Crystal record: Pt4NiGe5 (P3m1)

This crystal was built from Pt4NiSi5 (P3m1; itself made from Pt2Si3 by substitution) by replacing Si by Ge.

Method
Structure relaxed by PBE in the program VASP. Relaxed separately: the machine-learned potential SevenNet-l3i5.

Computing times, on virtual CPUs of a shared server
Method | k-points | One run
PBE (VASP) | 9×9×3 | 97 s on 4 CPUs
revTPSS (VASP) | 9×9×3 | 6.2 min on 2 CPUs
SevenNet-l3i5 | n/a | under 1 s on 1 CPU
One run is the wall time to compute the 10-atom cell from scratch, at fixed geometry with those k-points, plus any analysis of its bands, orbitals and charges, which differs between methods.

The density of states is a broadened average over interpolated bands, and can be 20% or more from the value at the Fermi level itself. The properties listed below are for a state with no moment on Ni.

Structure
data_Pt4NiGe5
_symmetry_space_group_name_H-M 'P3m1'
_symmetry_Int_Tables_number 156
_cell_length_a 3.932
_cell_length_b 3.932
_cell_length_c 13.179
_cell_angle_alpha 90
_cell_angle_beta 90
_cell_angle_gamma 120
loop_
_atom_site_label
_atom_site_fract_x
_atom_site_fract_y
_atom_site_fract_z
Ge1 0.3333 0.6667 0.5641
Ge2 0 0 0.4353
Ge3 0.3333 0.6667 0.9611
Ge4 0.6667 0.3333 0.2318
Ge5 0.6667 0.3333 0.7573
Ni1 0 0 0.0435
Pt1 0.3333 0.6667 0.3617
Pt2 0 0 0.8509
Pt3 0 0 0.642
Pt4 0.3333 0.6667 0.1523

Stability
At 0 K, SevenNet-l3i5 finds it unstable against strain.

Properties
Property | Method and value
Formation energy (eV/atom) | PBE gives −0.323, SevenNet-l3i5 gives −0.348
Volume per atom (Å³) | PBE gives 17.64, SevenNet-l3i5 gives 17.44
Density of states at E_F (states/eV per atom) | PBE gives 0.45

It has no band gap in PBE, and the states at the Fermi level are mainly Pt d and Ni d.